Relaxed structures: Ac2CoCuO6

One point defect at a time was put into Ac2CoCuO6: O vacancy (site 1 of 2); Co vacancy; Cu vacancy. The perfect cell has 40 atoms. Its lattice was held, and the atoms relaxed.

Ac2CoCuO6 (C2/m), spin-polarized, relaxed in PBEsol:
{"group": "C2/m", "cell": {"a": 9.495, "b": 5.482, "c": 5.482, "beta": 125.26}, "sites": [["Ac", "4i", 0.25, 0.5, 0.25], ["Co", "2d", 0, 0.5, 0.5], ["Cu", "2a", 0, 0, 0], ["O", "4i", 0.2427, 0.5, 0.7389], ["O", "8j", 0.0019, 0.2568, 0.7452]]}

Ac2CoCuO6 (C2/m), spin-polarized, relaxed in r2SCAN (doubtful):
{"group": "C2/m", "cell": {"a": 9.558, "b": 5.537, "c": 5.531, "beta": 125.36}, "sites": [["Ac", "4i", 0.2499, 0.5, 0.2497], ["Co", "2d", 0, 0.5, 0.5], ["Cu", "2a", 0, 0, 0], ["O", "4i", 0.2457, 0.5, 0.7449], ["O", "8j", 0.0021, 0.251, 0.2543]]}

A neutral O vacancy (site 1 of 2) in Ac2CoCuO6 (C2/m), 40-atom cell, spin-polarized, relaxed in PBEsol:
39
Lattice="-3.1914 5.482 4.4566 3.1914 5.482 -4.4566 -6.3033 -5.482 -4.514" pbc="T T T"
O -3.852 1.377 -7.808
Co -4.683 2.741 -6.725
O -3.168 2.741 -5.644
O -5.438 4.105 -5.589
Ac -3.174 0 -5.545
Cu -1.551 2.741 -4.482
Cu -6.231 5.482 -4.464
Ac -4.723 -2.66 -3.383
O -4.688 0 -3.356
Ac -4.723 2.66 -3.383
O -7.043 4.105 -3.351
O -2.55 4.194 -3.411
Ac 0.073 5.482 -3.377
O -2.55 6.77 -3.411
O -2.358 -1.335 -3.332
O -2.358 1.335 -3.332
O 0.063 2.741 -3.325
Co -7.874 2.741 -2.269
Co -3.13 0 -2.243
Co -3.067 5.482 -2.198
O -4.046 4.194 -1.315
O -4.046 6.77 -1.315
O -3.91 -1.335 -1.16
Ac -6.272 0 -1.221
O -1.631 0 -1.171
O -3.91 1.335 -1.16
O -6.359 2.741 -1.187
O 0.801 4.069 -1.166
O 0.801 6.895 -1.166
O -8.629 1.377 -1.132
Ac -1.551 2.695 -1.112
O -1.581 5.482 -1.136
Ac -1.551 8.269 -1.112
Cu -4.743 2.74 -0.026
Cu -0.013 5.482 -0.01
O -3.129 2.741 1.132
O -0.848 4.069 1.13
O -0.848 6.895 1.13
Ac -3.174 5.482 1.154

A neutral Co vacancy in Ac2CoCuO6 (C2/m), 40-atom cell, spin-polarized, relaxed in PBEsol:
{"group": "C2/m", "cell": {"a": 10.963, "b": 10.964, "c": 9.495, "beta": 125.26}, "sites": [["Ac", "4i", 0.119, 0.5, 0.2558], ["Ac", "4i", 0.1366, 0, 0.2567], ["Ac", "8j", 0.1224, 0.2567, 0.7439], ["Co", "2c", 0, 0, 0.5], ["Co", "4g", 0, 0.2498, 0], ["Cu", "4f", 0.25, 0.25, 0.5], ["Cu", "4i", 0.2454, 0, 0.9902], ["O", "4i", 0.1037, 0, 0.742], ["O", "4i", 0.1299, 0.5, 0.7707], ["O", "8j", 0.1105, 0.2485, 0.2418], ["O", "8j", 0.1237, 0.1303, 0.0049], ["O", "8j", 0.1281, 0.1205, 0.5151], ["O", "8j", 0.129, 0.3713, 0.0183], ["O", "8j", 0.1342, 0.3679, 0.5046]]}

A neutral Co vacancy in Ac2CoCuO6 (C2/m), 40-atom cell, spin-polarized, relaxed in r2SCAN:
{"group": "C2/m", "cell": {"a": 11.063, "b": 11.074, "c": 9.558, "beta": 125.36}, "sites": [["Ac", "4i", 0.1201, 0.5, 0.2564], ["Ac", "4i", 0.1361, 0, 0.2565], ["Ac", "8j", 0.1224, 0.257, 0.7436], ["Co", "2c", 0, 0, 0.5], ["Co", "4g", 0, 0.2503, 0], ["Cu", "4f", 0.25, 0.25, 0.5], ["Cu", "4i", 0.2455, 0, 0.9902], ["O", "4i", 0.1038, 0, 0.742], ["O", "4i", 0.1283, 0.5, 0.7714], ["O", "8j", 0.1093, 0.2484, 0.2401], ["O", "8j", 0.1264, 0.1295, 0.011], ["O", "8j", 0.1283, 0.1219, 0.5151], ["O", "8j", 0.1297, 0.3717, 0.0188], ["O", "8j", 0.1366, 0.3662, 0.5053]]}

A neutral Cu vacancy in Ac2CoCuO6 (C2/m), 40-atom cell, spin-polarized, relaxed in PBEsol:
{"group": "C2/m", "cell": {"a": 10.963, "b": 10.964, "c": 9.495, "beta": 125.26}, "sites": [["Ac", "4i", 0.1216, 0, 0.7528], ["Ac", "4i", 0.133, 0.5, 0.7551], ["Ac", "8j", 0.1228, 0.2465, 0.2462], ["Co", "4e", 0.25, 0.25, 0], ["Co", "4i", 0.2472, 0.5, 0.4974], ["Cu", "2b", 0, 0.5, 0], ["Cu", "4h", 0, 0.2501, 0.5], ["O", "4i", 0.1415, 0, 0.2709], ["O", "4i", 0.1435, 0.5, 0.2562], ["O", "8j", 0.1197, 0.3788, 0.4846], ["O", "8j", 0.1213, 0.3727, 0.9879], ["O", "8j", 0.1258, 0.1229, 0.4941], ["O", "8j", 0.1313, 0.1341, 0.9946], ["O", "8j", 0.1364, 0.2488, 0.7546]]}
